Relaxed structures: CoBiAsO5

In CoBiAsO5, one Bi atom in 4 was replaced by Mg, Sn or Sb. All runs used one cell of 32 atoms, in which the atoms and the lattice relaxed.

CoBiAsO5 (P-1), spin-polarized, relaxed in r2SCAN:
{"group": "P-1", "cell": {"a": 5.243, "b": 6.852, "c": 6.855, "alpha": 109.98, "beta": 96.31, "gamma": 108.47}, "sites": [["As", "2i", 0.3463, 0.6104, 0.3154], ["Bi", "2i", 0.087, 0.0256, 0.2609], ["Co", "2i", 0.3347, 0.7302, 0.8734], ["O", "2i", 0.0828, 0.3698, 0.2771], ["O", "2i", 0.23, 0.7247, 0.1574], ["O", "2i", 0.2708, 0.0463, 0.0066], ["O", "2i", 0.3662, 0.426, 0.7467], ["O", "2i", 0.4291, 0.789, 0.578]]}

CoBiAsO5 (P-1), spin-polarized, relaxed in PBEsol:
{"group": "P-1", "cell": {"a": 5.256, "b": 6.774, "c": 6.824, "alpha": 111.24, "beta": 107.11, "gamma": 96.31}, "sites": [["As", "2i", 0.3406, 0.3129, 0.6086], ["Bi", "2i", 0.0931, 0.2662, 0.0308], ["Co", "2i", 0.3395, 0.8676, 0.7381], ["O", "2i", 0.0773, 0.2782, 0.3718], ["O", "2i", 0.2278, 0.1501, 0.7232], ["O", "2i", 0.2707, 0.0012, 0.0461], ["O", "2i", 0.3705, 0.7477, 0.4356], ["O", "2i", 0.4239, 0.5834, 0.7979]]}

CoBiAsO5 (P-1), spin-polarized, relaxed in HISS:
{"group": "P-1", "cell": {"a": 5.241, "b": 6.851, "c": 6.853, "alpha": 109.97, "beta": 96.39, "gamma": 108.46}, "sites": [["As", "2i", 0.347, 0.6103, 0.3151], ["Bi", "2i", 0.0911, 0.03, 0.2592], ["Co", "2i", 0.3329, 0.7286, 0.8758], ["O", "2i", 0.0869, 0.3708, 0.2746], ["O", "2i", 0.2335, 0.7281, 0.1636], ["O", "2i", 0.2673, 0.0455, 0.0072], ["O", "2i", 0.3709, 0.4272, 0.7478], ["O", "2i", 0.433, 0.7827, 0.5759]]}

CoBiAsO5 (P-1), spin-polarized, relaxed in HSE06:
{"group": "P-1", "cell": {"a": 5.274, "b": 6.889, "c": 6.897, "alpha": 110.12, "beta": 96.67, "gamma": 108.12}, "sites": [["As", "2i", 0.3461, 0.6097, 0.3146], ["Bi", "2i", 0.095, 0.0324, 0.2601], ["Co", "2i", 0.3346, 0.7295, 0.877], ["O", "2i", 0.0848, 0.3711, 0.274], ["O", "2i", 0.233, 0.7279, 0.1623], ["O", "2i", 0.2685, 0.0448, 0.0063], ["O", "2i", 0.3714, 0.4285, 0.7474], ["O", "2i", 0.4311, 0.7838, 0.5764]]}

Mg substituting for Bi in CoBiAsO5 (P-1), 1 in 4, spin-polarized, relaxed in r2SCAN:
32
Lattice="3.2138 -2.6732 5.8796 -2.7819 4.0923 5.957 -4.4024 -6.6753 -0.0519" pbc="T T T"
O -2.37 -4.372 1.176
O -1.683 -1.709 1.639
O -4.868 -5.703 2.067
As -2.394 -3.107 2.297
O -3.988 -2.694 2.661
O -2.448 -6.502 3.268
As -4.073 -6.147 3.483
O -1.45 -3.525 3.648
O -0.407 -0.856 4.203
Co 0.462 -2.746 4.313
Co -4.838 -2.786 4.4
O -4.172 -4.882 4.627
O -3.235 -2.552 5.604
O 1.996 -2.474 5.614
Bi -2.108 -4.374 5.667
Bi -3.061 2.403 5.79
Mg -0.744 -7.978 6.099
O -0.651 -2.711 6.147
Bi -1.777 -0.92 6.05
O -5.714 -2.918 6.179
O 0.273 -0.352 7.103
Co 0.87 -2.399 7.45
O -3.511 -4.375 7.526
Co -4.354 -2.514 7.458
O -2.596 -1.745 8.107
As 0.137 0.925 8.225
O -1.494 1.251 8.445
O -0.135 -2.416 9.257
O -3.426 -6.19 9.572
As -1.772 -2.146 9.551
O -2.502 -3.475 10.294
O -1.896 -0.782 10.585

Mg substituting for Bi in CoBiAsO5 (P-1), 1 in 4, spin-polarized, relaxed in PBEsol:
32
Lattice="3.185 -2.7111 5.8474 -2.7609 4.0978 5.9026 -4.3265 -6.6833 -0.032" pbc="T T T"
O -2.334 -4.35 1.164
O -1.719 -1.677 1.633
O -4.792 -5.755 2.046
As -2.382 -3.105 2.323
O -4.003 -2.763 2.727
O -2.361 -6.52 3.28
As -4.007 -6.193 3.482
O -1.371 -3.56 3.628
O -0.398 -0.929 4.168
Co 0.468 -2.782 4.317
Co -4.786 -2.865 4.433
O -4.157 -4.949 4.663
O -3.232 -2.574 5.48
Bi -2.069 -4.418 5.627
O 1.971 -2.504 5.576
Bi -3.053 2.386 5.763
Bi -1.782 -0.911 5.978
Mg -0.696 -8.009 6.058
O -5.567 -2.9 6.096
O -0.667 -2.729 6.129
O 0.294 -0.365 7.036
Co -4.284 -2.501 7.428
Co 0.848 -2.396 7.374
O -3.417 -4.355 7.492
O -2.561 -1.735 8.029
As 0.176 0.925 8.173
O -1.466 1.251 8.41
O -0.075 -2.451 9.18
As -1.73 -2.18 9.473
O -3.294 -6.22 9.555
O -2.472 -3.503 10.216
O -1.847 -0.791 10.518

Sn substituting for Bi in CoBiAsO5 (P-1), 1 in 4, spin-polarized, relaxed in r2SCAN:
32
Lattice="3.1948 -2.6633 5.9402 -2.7744 4.0184 5.9936 -4.5282 -6.722 0.0006" pbc="T T T"
O -2.251 -4.453 1.238
O -1.671 -1.764 1.646
O -0.542 0.852 2.204
As -2.38 -3.15 2.336
O -4 -2.834 2.628
O -2.584 -6.533 3.335
As -4.215 -6.258 3.612
O -1.504 -3.538 3.74
O -0.385 -0.92 4.317
Co 0.356 -2.856 4.383
Co -4.9 -2.824 4.417
O -4.34 -4.961 4.722
O -3.388 -2.606 5.71
O 1.878 -2.513 5.656
Bi -2.272 -4.456 5.779
Bi -2.989 2.367 5.832
Sn -1.078 -7.689 6.127
Bi -1.841 -1.025 6.136
O -0.732 -2.825 6.246
O -5.974 -2.794 6.254
O 0.191 -0.431 7.215
Co -4.477 -2.521 7.545
Co 0.812 -2.464 7.54
O -3.702 -4.481 7.607
O -2.595 -1.822 8.192
As 0.1 0.877 8.31
O -1.53 1.201 8.572
O -0.099 -2.502 9.35
As -1.737 -2.213 9.605
O -3.56 -6.249 9.708
O -2.457 -3.584 10.295
O -1.862 -0.899 10.694

Sn substituting for Bi in CoBiAsO5 (P-1), 1 in 4, spin-polarized, relaxed in PBEsol:
32
Lattice="3.2111 -2.6709 5.9458 -2.7303 3.9754 5.9434 -4.5332 -6.7096 0.0049" pbc="T T T"
O -2.199 -4.46 1.211
O -1.657 -1.761 1.652
O -0.57 0.853 2.196
As -2.345 -3.173 2.346
O -3.982 -2.858 2.666
O -2.567 -6.525 3.294
As -4.214 -6.261 3.593
O -1.453 -3.57 3.753
O -0.357 -0.951 4.318
Co -4.864 -2.885 4.419
Co 0.387 -2.864 4.405
O -4.327 -4.963 4.736
O -3.365 -2.598 5.679
O 1.863 -2.548 5.677
Bi -2.241 -4.473 5.767
Bi -2.951 2.3 5.779
Sn -1.091 -7.654 6.117
Bi -1.815 -1.015 6.125
O -5.94 -2.838 6.208
O -0.694 -2.83 6.234
O 0.226 -0.468 7.183
Co -4.449 -2.517 7.465
Co 0.825 -2.488 7.501
O -3.689 -4.47 7.573
O -2.581 -1.852 8.146
As 0.139 0.855 8.287
O -1.506 1.176 8.56
O -0.035 -2.539 9.273
As -1.691 -2.261 9.552
O -3.499 -6.259 9.689
O -2.387 -3.651 10.248
O -1.805 -0.935 10.656

Sn substituting for Bi in CoBiAsO5 (P-1), 1 in 4, spin-polarized, relaxed in HISS:
32
Lattice="3.1914 -2.663 5.8835 -2.8375 4.1384 6.0259 -4.4389 -6.7217 -0.0451" pbc="T T T"
O -2.367 -4.406 1.224
O -1.674 -1.762 1.603
O -4.937 -5.776 2.139
As -2.413 -3.1 2.298
O -3.994 -2.721 2.588
O -2.522 -6.527 3.308
As -4.119 -6.194 3.553
O -1.532 -3.513 3.661
Co 0.387 -2.759 4.294
O -0.433 -0.819 4.257
Co -4.873 -2.746 4.387
O -4.225 -4.908 4.632
O 1.975 -2.501 5.619
Bi -2.221 -4.356 5.707
O -3.304 -2.569 5.675
Bi -3.053 2.469 5.839
Sn -0.928 -7.825 6.08
Bi -1.825 -0.97 6.104
O -0.71 -2.714 6.16
O -5.928 -2.739 6.256
O 0.142 -0.38 7.239
O -3.631 -4.463 7.538
Co 0.788 -2.469 7.526
Co -4.412 -2.543 7.569
O -2.585 -1.748 8.168
As 0.058 0.934 8.284
O -1.54 1.307 8.522
O -0.179 -2.431 9.358
O -3.553 -6.164 9.646
As -1.782 -2.089 9.6
O -2.522 -3.423 10.326
O -1.886 -0.756 10.624

Sn substituting for Bi in CoBiAsO5 (P-1), 1 in 4, spin-polarized, relaxed in HSE06:
32
Lattice="3.2329 -2.6997 5.9378 -2.8462 4.1513 6.047 -4.4556 -6.7526 -0.0401" pbc="T T T"
O -2.35 -4.431 1.232
O -1.672 -1.766 1.615
O -4.967 -5.809 2.161
As -2.411 -3.117 2.321
O -4.005 -2.739 2.614
O -2.519 -6.565 3.332
As -4.13 -6.234 3.578
O -1.513 -3.536 3.69
Co 0.413 -2.782 4.336
O -0.425 -0.842 4.288
Co -4.881 -2.76 4.418
O -4.242 -4.939 4.672
Bi -2.226 -4.392 5.731
O -3.315 -2.589 5.719
O 1.992 -2.535 5.678
Bi -3.077 2.47 5.845
Sn -0.896 -7.883 6.149
O -0.684 -2.751 6.2
Bi -1.805 -0.99 6.16
O -5.939 -2.764 6.28
O 0.176 -0.402 7.28
O -3.624 -4.494 7.589
Co -4.424 -2.578 7.607
Co 0.816 -2.511 7.576
O -2.587 -1.778 8.219
As 0.084 0.919 8.34
O -1.528 1.291 8.582
O -0.148 -2.462 9.412
O -3.528 -6.213 9.713
As -1.765 -2.125 9.656
O -2.502 -3.477 10.386
O -1.877 -0.785 10.697

Sb substituting for Bi in CoBiAsO5 (P-1), 1 in 4, spin-polarized, relaxed in r2SCAN:
32
Lattice="3.1685 -2.6599 5.8924 -2.8287 4.1249 6.038 -4.4757 -6.7597 -0.0287" pbc="T T T"
O -2.303 -4.48 1.23
O -1.667 -1.785 1.612
O -0.52 0.923 2.18
As -2.404 -3.155 2.31
O -4.015 -2.781 2.574
O -2.541 -6.566 3.338
As -4.161 -6.241 3.586
O -1.529 -3.542 3.708
Co 0.356 -2.799 4.321
O -0.442 -0.856 4.267
Co -4.895 -2.766 4.385
O -4.305 -4.941 4.681
O 1.916 -2.532 5.629
O -3.378 -2.58 5.701
Bi -2.265 -4.391 5.766
Bi -3.039 2.413 5.857
Sb -1.077 -7.798 6.086
Bi -1.856 -0.963 6.108
O -0.723 -2.739 6.188
O -6.001 -2.682 6.284
O 0.144 -0.378 7.226
Co 0.758 -2.503 7.532
O -3.707 -4.45 7.584
Co -4.461 -2.497 7.58
O -2.605 -1.756 8.184
As 0.034 0.941 8.301
O -1.59 1.3 8.548
O -0.143 -2.462 9.374
As -1.774 -2.136 9.611
O -3.582 -6.212 9.681
O -2.513 -3.5 10.314
O -1.886 -0.801 10.679

Sb substituting for Bi in CoBiAsO5 (P-1), 1 in 4, spin-polarized, relaxed in PBEsol:
32
Lattice="3.2252 -2.675 5.9135 -2.763 4.0331 5.9451 -4.4899 -6.7013 -0.0207" pbc="T T T"
O -2.26 -4.453 1.184
O -1.653 -1.738 1.614
O -0.529 0.91 2.161
As -2.372 -3.137 2.305
O -4.003 -2.783 2.587
O -2.506 -6.524 3.288
As -4.148 -6.221 3.559
O -1.468 -3.549 3.696
O -0.387 -0.92 4.247
Co 0.383 -2.853 4.356
Co -4.845 -2.841 4.374
O -4.291 -4.924 4.693
O 1.958 -2.523 5.624
Bi -2.219 -4.414 5.738
O -3.334 -2.569 5.656
Bi -2.992 2.315 5.757
Sb -1.027 -7.758 6.09
Bi -1.783 -0.974 6.091
O -5.95 -2.753 6.213
O -0.656 -2.786 6.177
O 0.253 -0.437 7.15
Co -4.394 -2.472 7.466
Co 0.819 -2.493 7.486
O -3.642 -4.427 7.552
O -2.551 -1.809 8.135
As 0.132 0.881 8.262
O -1.517 1.193 8.521
O -0.043 -2.501 9.318
O -3.465 -6.243 9.636
As -1.696 -2.21 9.557
O -2.425 -3.602 10.253
O -1.831 -0.881 10.662

Sb substituting for Bi in CoBiAsO5 (P-1), 1 in 4, spin-polarized, relaxed in HISS:
32
Lattice="3.1551 -2.6606 5.8798 -2.8394 4.1304 6.0392 -4.4734 -6.7658 -0.0217" pbc="T T T"
O -2.357 -4.489 1.28
O -1.679 -1.828 1.592
O -4.971 -5.867 2.162
As -2.418 -3.155 2.312
O -4.003 -2.774 2.583
O -2.559 -6.586 3.336
As -4.153 -6.252 3.591
O -1.56 -3.527 3.704
Co 0.338 -2.772 4.304
O -0.438 -0.82 4.287
Co -4.913 -2.738 4.38
O -4.268 -4.943 4.639
O 1.911 -2.546 5.636
Bi -2.287 -4.366 5.741
O -3.372 -2.588 5.705
Bi -3.064 2.441 5.836
Sb -1.087 -7.825 6.119
Bi -1.862 -0.986 6.13
O -0.757 -2.728 6.178
O -6.022 -2.67 6.284
O 0.095 -0.378 7.257
Co 0.747 -2.523 7.531
O -3.733 -4.49 7.558
Co -4.461 -2.528 7.595
O -2.598 -1.772 8.182
As 0.01 0.945 8.291
O -1.589 1.302 8.541
O -0.173 -2.465 9.353
As -1.779 -2.136 9.601
O -3.625 -6.187 9.677
O -2.51 -3.459 10.324
O -1.86 -0.793 10.625

Sb substituting for Bi in CoBiAsO5 (P-1), 1 in 4, spin-polarized, relaxed in HSE06:
32
Lattice="3.1954 -2.6945 5.9284 -2.8509 4.1477 6.06 -4.4851 -6.7928 -0.0197" pbc="T T T"
O -2.342 -4.51 1.281
O -1.679 -1.826 1.603
O -0.508 0.897 2.196
As -2.416 -3.17 2.33
O -4.015 -2.794 2.603
O -2.551 -6.615 3.36
As -4.16 -6.286 3.612
O -1.541 -3.548 3.727
Co 0.365 -2.796 4.342
O -0.431 -0.844 4.312
Co -4.919 -2.745 4.405
O -4.287 -4.971 4.677
O -3.38 -2.603 5.74
O 1.936 -2.57 5.682
Bi -2.291 -4.398 5.763
Bi -3.086 2.452 5.846
Sb -1.042 -7.873 6.176
O -0.73 -2.761 6.215
Bi -1.841 -1 6.176
O -6.028 -2.688 6.309
O 0.128 -0.396 7.293
O -3.723 -4.512 7.604
Co -4.47 -2.553 7.63
Co 0.773 -2.556 7.576
O -2.602 -1.796 8.229
As 0.033 0.934 8.343
O -1.579 1.291 8.595
O -0.146 -2.489 9.405
O -3.596 -6.23 9.736
As -1.766 -2.162 9.654
O -2.495 -3.502 10.387
O -1.859 -0.813 10.694
